Relaxed structures: Cs2SnCl2I2

Films of Cs2SnCl2I2 with (100) faces were cut to different thicknesses. Each has the bulk's composition, and bare surfaces. The in-plane lattice was held at the bulk's, and all atoms relaxed.

The (100) surface of Cs2SnCl2I2 (I4/mmm), 5.5 Å film, relaxed in HSE06 (VASP):
14
Lattice="19.3089 0 0 0 5.6407 0 0 0 15.7689" pbc="T T F"
Sn 9.654 2.82 6.286
I 6.449 2.82 6.35
I 12.86 2.82 6.35
Cl 9.654 0 6.53
Cl 0 0 6.913
Cs 2.609 2.82 7.014
Cs 16.7 2.82 7.014
Cs 7.046 0 8.755
Cs 12.263 0 8.755
Cl 9.654 2.82 8.856
Cl 0 2.82 9.239
I 3.206 0 9.419
I 16.103 0 9.419
Sn 0 0 9.483

The (100) surface of Cs2SnCl2I2 (I4/mmm), 5.5 Å film, relaxed in PBEsol (GPAW):
14
Lattice="18.7875 0 0 0 5.5309 0 0 0 15.7689" pbc="T T F"
Sn 9.394 2.765 6.26
I 6.238 2.765 6.379
I 12.55 2.765 6.379
Cl 9.394 0 6.499
Cl 0 0 6.929
Cs 2.497 2.765 7.016
Cs 16.29 2.765 7.016
Cs 6.897 0 8.752
Cs 11.891 0 8.752
Cl 9.394 2.765 8.84
Cl 0 2.765 9.27
I 3.156 0 9.39
I 15.631 0 9.39
Sn 0 0 9.509

The (100) surface of Cs2SnCl2I2 (I4/mmm), 5.5 Å film, relaxed in r2SCAN (VASP):
14
Lattice="19.1167 0 0 0 5.6095 0 0 0 15.7689" pbc="T T F"
Sn 9.558 2.805 6.238
I 6.358 2.805 6.355
I 12.758 2.805 6.355
Cl 9.558 0 6.502
Cl 0 0 6.948
Cs 2.543 2.805 6.977
Cs 16.574 2.805 6.977
Cs 7.015 0 8.792
Cs 12.101 0 8.792
Cl 9.558 2.805 8.821
Cl 0 2.805 9.267
I 3.2 0 9.414
I 15.917 0 9.414
Sn 0 0 9.531

The (100) surface of Cs2SnCl2I2 (I4/mmm), 8.3 Å film, relaxed in HSE06 (VASP):
21
Lattice="19.3089 0 0 0 5.6407 0 0 0 18.5378" pbc="T T F"
Cl 0 0 6.439
I 6.485 2.82 6.594
Sn 9.654 2.82 6.562
I 12.823 2.82 6.594
Cs 2.584 2.82 6.679
Cs 16.725 2.82 6.679
Cl 9.654 0 6.825
Sn 0 0 9.269
I 3.182 0 9.269
Cs 7.1 0 9.269
Cs 12.209 0 9.269
I 16.127 0 9.269
Cl 0 2.82 9.269
Cl 9.654 2.82 9.269
Cl 9.654 0 11.713
Cs 2.584 2.82 11.858
I 6.485 2.82 11.943
I 12.823 2.82 11.943
Cs 16.725 2.82 11.858
Sn 9.654 2.82 11.976
Cl 0 0 12.098

The (100) surface of Cs2SnCl2I2 (I4/mmm), 8.3 Å film, relaxed in PBEsol (GPAW):
21
Lattice="18.7875 0 0 0 5.5309 0 0 0 18.5378" pbc="T T F"
Cl 0 0 6.463
Sn 9.394 2.765 6.578
Cs 2.476 2.765 6.728
I 6.263 2.765 6.668
I 12.524 2.765 6.668
Cs 16.311 2.765 6.728
Cl 9.394 0 6.844
Sn 0 0 9.269
I 3.141 0 9.269
Cs 6.936 0 9.269
Cs 11.852 0 9.269
I 15.646 0 9.269
Cl 0 2.765 9.269
Cl 9.394 2.765 9.269
Cl 9.394 0 11.694
Cs 2.476 2.765 11.81
Cs 16.311 2.765 11.81
I 6.263 2.765 11.87
I 12.524 2.765 11.87
Sn 9.394 2.765 11.96
Cl 0 0 12.075

The (100) surface of Cs2SnCl2I2 (I4/mmm), 8.3 Å film, relaxed in r2SCAN (VASP):
21
Lattice="19.1167 0 0 0 5.6095 0 0 0 18.5378" pbc="T T F"
Cl 0 0 6.433
I 6.389 2.805 6.621
Sn 9.558 2.805 6.558
I 12.728 2.805 6.621
Cs 2.517 2.805 6.666
Cs 16.6 2.805 6.666
Cl 9.558 0 6.836
Sn 0 0 9.269
I 3.178 0 9.269
Cs 7.045 0 9.269
Cs 12.071 0 9.269
I 15.939 0 9.269
Cl 0 2.805 9.269
Cl 9.558 2.805 9.269
Cl 9.558 0 11.702
Cs 2.517 2.805 11.872
I 6.389 2.805 11.917
I 12.728 2.805 11.917
Cs 16.6 2.805 11.872
Sn 9.558 2.805 11.98
Cl 0 0 12.105

The (100) surface of Cs2SnCl2I2 (I4/mmm), 11.1 Å film, relaxed in HSE06 (VASP):
28
Lattice="19.3089 0 0 0 5.6407 0 0 0 21.3066" pbc="T T F"
Sn 9.654 2.82 6.189
I 6.449 2.82 6.362
I 12.86 2.82 6.362
Cl 9.654 0 6.469
Cl 0 0 6.727
Cs 2.677 2.82 6.897
Cs 16.632 2.82 6.897
Cl 9.654 2.82 8.764
Cs 7.157 0 8.913
Cs 12.152 0 8.913
Sn 0 0 9.338
Cl 0 2.82 9.267
I 3.182 0 9.42
I 16.127 0 9.42
I 6.472 2.82 11.887
I 12.837 2.82 11.887
Cl 9.654 0 12.039
Sn 9.654 2.82 11.969
Cs 2.498 2.82 12.393
Cs 16.811 2.82 12.393
Cl 0 0 12.543
Cs 6.977 0 14.41
Cs 12.332 0 14.41
Cl 9.654 2.82 14.579
Cl 0 2.82 14.838
I 3.206 0 14.945
I 16.103 0 14.945
Sn 0 0 15.118

The (100) surface of Cs2SnCl2I2 (I4/mmm), 11.1 Å film, relaxed in PBEsol (GPAW):
28
Lattice="18.7875 0 0 0 5.5309 0 0 0 21.3066" pbc="T T F"
Sn 9.394 2.765 6.218
Cl 9.394 0 6.509
I 6.241 2.765 6.451
I 12.547 2.765 6.451
Cl 0 0 6.84
Cs 2.542 2.765 7.033
Cs 16.246 2.765 7.033
Cl 9.394 2.765 8.813
Cs 6.984 0 8.951
Cs 11.804 0 8.951
Cl 0 2.765 9.431
Sn 0 0 9.48
I 3.147 0 9.527
I 15.641 0 9.527
I 6.247 2.765 11.779
Sn 9.394 2.765 11.826
I 12.54 2.765 11.779
Cl 9.394 0 11.876
Cs 2.41 2.765 12.355
Cs 16.378 2.765 12.355
Cl 0 0 12.494
Cs 6.852 0 14.274
Cs 11.935 0 14.274
Cl 9.394 2.765 14.466
Cl 0 2.765 14.798
I 3.153 0 14.855
I 15.635 0 14.855
Sn 0 0 15.089

The (100) surface of Cs2SnCl2I2 (I4/mmm), 11.1 Å film, relaxed in r2SCAN (VASP):
28
Lattice="19.1167 0 0 0 5.6095 0 0 0 21.3066" pbc="T T F"
Sn 9.558 2.805 6.174
I 6.36 2.805 6.402
I 12.757 2.805 6.402
Cl 9.558 0 6.479
Cl 0 0 6.766
Cs 2.598 2.805 6.895
Cs 16.519 2.805 6.895
Cl 9.558 2.805 8.76
Cs 7.117 0 8.968
Cs 11.999 0 8.968
Cl 0 2.805 9.331
Sn 0 0 9.395
I 3.182 0 9.447
I 15.935 0 9.447
I 6.376 2.805 11.859
Sn 9.558 2.805 11.911
I 12.74 2.805 11.859
Cl 9.558 0 11.975
Cs 2.441 2.805 12.339
Cs 16.676 2.805 12.339
Cl 0 0 12.547
Cs 6.96 0 14.411
Cs 12.156 0 14.411
Cl 9.558 2.805 14.54
Cl 0 2.805 14.827
I 3.199 0 14.905
I 15.918 0 14.905
Sn 0 0 15.132

The (100) surface of Cs2SnCl2I2 (I4/mmm), 13.8 Å film, relaxed in HSE06 (VASP):
35
Lattice="19.3089 0 0 0 5.6407 0 0 0 24.0755" pbc="T T F"
Cl 0 0 6.391
Sn 9.654 2.82 6.504
I 6.479 2.82 6.599
I 12.83 2.82 6.599
Cs 2.624 2.82 6.689
Cs 16.685 2.82 6.689
Cl 9.654 0 6.79
Sn 0 0 9.128
Cl 0 2.82 9.143
I 3.184 0 9.238
Cs 7.109 0 9.201
Cs 12.2 0 9.201
I 16.125 0 9.238
Cl 9.654 2.82 9.152
Cl 0 0 12.038
Cl 9.654 0 12.038
Cs 2.494 2.82 12.038
I 6.494 2.82 12.038
Sn 9.654 2.82 12.038
I 12.815 2.82 12.038
Cs 16.815 2.82 12.038
I 3.184 0 14.837
I 16.125 0 14.837
Sn 0 0 14.948
Cs 7.109 0 14.875
Cs 12.2 0 14.875
Cl 0 2.82 14.932
Cl 9.654 2.82 14.923
Cl 9.654 0 17.286
Cs 2.624 2.82 17.387
Cs 16.685 2.82 17.387
I 6.479 2.82 17.477
I 12.83 2.82 17.477
Sn 9.654 2.82 17.571
Cl 0 0 17.684

The (100) surface of Cs2SnCl2I2 (I4/mmm), 13.8 Å film, relaxed in PBEsol (GPAW):
35
Lattice="18.7875 0 0 0 5.5309 0 0 0 24.0755" pbc="T T F"
Cl 0 0 6.457
Sn 9.394 2.765 6.568
I 6.264 2.765 6.742
I 12.524 2.765 6.742
Cs 2.506 2.765 6.797
Cs 16.281 2.765 6.797
Cl 9.394 0 6.869
Sn 0 0 9.195
Cl 9.394 2.765 9.215
I 3.141 0 9.313
Cs 6.95 0 9.288
Cs 11.837 0 9.288
I 15.646 0 9.313
Cl 0 2.765 9.25
Cl 0 0 12.038
Cl 9.394 0 12.038
Cs 2.41 2.765 12.038
I 6.265 2.765 12.038
Sn 9.394 2.765 12.038
I 12.523 2.765 12.038
Cs 16.378 2.765 12.038
I 3.141 0 14.763
Cs 6.95 0 14.787
Cs 11.837 0 14.787
I 15.646 0 14.763
Cl 0 2.765 14.825
Sn 0 0 14.881
Cl 9.394 2.765 14.86
Cl 9.394 0 17.207
Cs 2.506 2.765 17.279
I 6.264 2.765 17.334
I 12.524 2.765 17.334
Cs 16.281 2.765 17.279
Sn 9.394 2.765 17.507
Cl 0 0 17.619

The (100) surface of Cs2SnCl2I2 (I4/mmm), 13.8 Å film, relaxed in r2SCAN (VASP):
35
Lattice="19.1167 0 0 0 5.6095 0 0 0 24.0755" pbc="T T F"
Cl 0 0 6.393
Sn 9.558 2.805 6.503
I 6.386 2.805 6.649
I 12.731 2.805 6.649
Cs 2.551 2.805 6.685
Cs 16.565 2.805 6.685
Cl 9.558 0 6.812
Sn 0 0 9.149
Cs 7.067 0 9.249
Cs 12.05 0 9.249
Cl 0 2.805 9.186
Cl 9.558 2.805 9.16
I 3.181 0 9.264
I 15.936 0 9.264
Cl 0 0 12.038
Cl 9.558 0 12.038
Cs 2.439 2.805 12.038
I 6.393 2.805 12.038
Sn 9.558 2.805 12.038
I 12.724 2.805 12.038
Cs 16.677 2.805 12.038
I 3.181 0 14.812
Cs 7.067 0 14.827
Cs 12.05 0 14.827
I 15.936 0 14.812
Sn 0 0 14.927
Cl 0 2.805 14.89
Cl 9.558 2.805 14.915
Cl 9.558 0 17.263
Cs 2.551 2.805 17.391
I 6.386 2.805 17.427
I 12.731 2.805 17.427
Cs 16.565 2.805 17.391
Sn 9.558 2.805 17.573
Cl 0 0 17.683
